Computed properties of RbSrH2F (P4/mmm)

This crystal was derived from RbCaH2F (P4/mmm) by replacing Ca by Sr.

We optimised the atoms and lattice with plane-wave HSE06 in our DFT code, keeping the symmetry. We then ran RPA@r2SCAN (VASP) on the result. For comparison we relaxed it with r2SCAN (our DFT code).

Computing times, on virtual CPUs of a shared AMD EPYC server
Method | k-points | One run
HSE06 (our DFT code) | 5×5×5 | 27 s on 1 CPU
HSE06 (VASP) | 4×4×4 | not given
r2SCAN (our DFT code) | 5×5×5 | 17 s on 1 CPU
r2SCAN-L (VASP) | 5×5×5 | not given
r2SCAN+D3(BJ) (GPAW) | 5×5×5 | not given
CAM-B3LYP (our DFT code) | 4×4×4 | 32 s on 1 CPU
RPA@r2SCAN (VASP) | n/a | not given
HSE06+BSE (VASP) | 9×9×9 | not given
One run is the wall time to compute the 5-atom cell from scratch, at fixed geometry with those k-points, plus any analysis of its bands, orbitals and charges, which differs between methods. Semilocal runs correct the energies, forces and stresses of HSE06 (VASP) and CAM-B3LYP (our DFT code) for a coarse k-mesh, and a single run's time leaves them out. The time of a method with +BSE in its name includes its semilocal bands and screening, but not the run whose gap it borrows. The RPA's time for a cell covers about twenty starts of its program, on the primitive cell and several k-meshes, which count as one run.

A machine-learned potential finds that this structure, once disturbed, distorts and gains at least 14 meV per atom. The RPA's numerical error is about 5 meV per atom in a crystal with a clear gap and 15 in one without, or at times three times that, so it doesn't resolve smaller differences.

data_RbSrH2F
_symmetry_space_group_name_H-M 'P4/mmm'
_symmetry_Int_Tables_number 123
_cell_length_a 4.817
_cell_length_b 4.817
_cell_length_c 4.724
_cell_angle_alpha 90
_cell_angle_beta 90
_cell_angle_gamma 90
loop_
_atom_site_label
_atom_site_fract_x
_atom_site_fract_y
_atom_site_fract_z
H1 0 0.5 0.5
F1 0.5 0.5 0
Sr1 0.5 0.5 0.5
Rb1 0 0 0

Property | HSE06 | r2SCAN | RPA@r2SCAN
Band gap (eV) | 3.74 | 3.14 | n/a
Formation energy (eV/atom) | −1.416 | −1.506 | −1.488
Volume per atom (Å³) | 21.93 | 21.70 | n/a
Harmonic-mean electron mass (m_e) | n/a | 0.497 | n/a
Harmonic-mean hole mass (m_e) | n/a | 0.88 | n/a

In HSE06 the gap is direct; the valence edge is mainly H s; the conduction edge is mainly Sr d and Rb s. CAM-B3LYP typically makes a semiconductor's gap 2.5 eV too wide. The hybrid CAM-B3LYP in our DFT code disagrees on the band gap, giving 6.81 eV. LDA in the program VASP disagrees on the band gap, giving 2.18 eV. Excitons were added by the Bethe-Salpeter equation (HSE06+BSE, in VASP), on r2SCAN bands moved rigidly to the gap of HSE06. In tests, such excitons' binding energies lay 10 to 90% above those of published calculations. The ions are held still. In a polar crystal their screening weakens the real binding, at times severalfold if it is well under 1 eV. The equation's k-mesh and limited bands can put its refractive index 5% off, or 10% near the absorption edge. HSE06's gap is often 1 to 3 eV too narrow in a wide-gap crystal, and about 1 eV in a thin film, which puts the excitons too low by as much, and an index up to 15% too high. In HSE06+BSE, the lowest direct exciton's binding energy is 0.89 eV, the lowest bright exciton's energy is 2.85 eV and the mean refractive index at 589 nm is 1.88. The binding energy counts from the smallest direct gap, and that exciton is bright. The cohesive energies that follow leave out zero-point motion and spin-orbit coupling. Auxiliary-field quantum Monte Carlo (AFQMC, in our DFT code with VASP) gives a cohesive energy of 3.10 ± 0.05 eV/atom at the HSE06 geometry, while PBEsol gives 3.08, r2SCAN gives 3.12, Hartree-Fock gives 2.31 and the RPA on Hartree-Fock's orbitals gives 2.96.

At 0 K, HSE06 finds it unstable, with imaginary vibration at the zone centre (down to 36i cm⁻¹).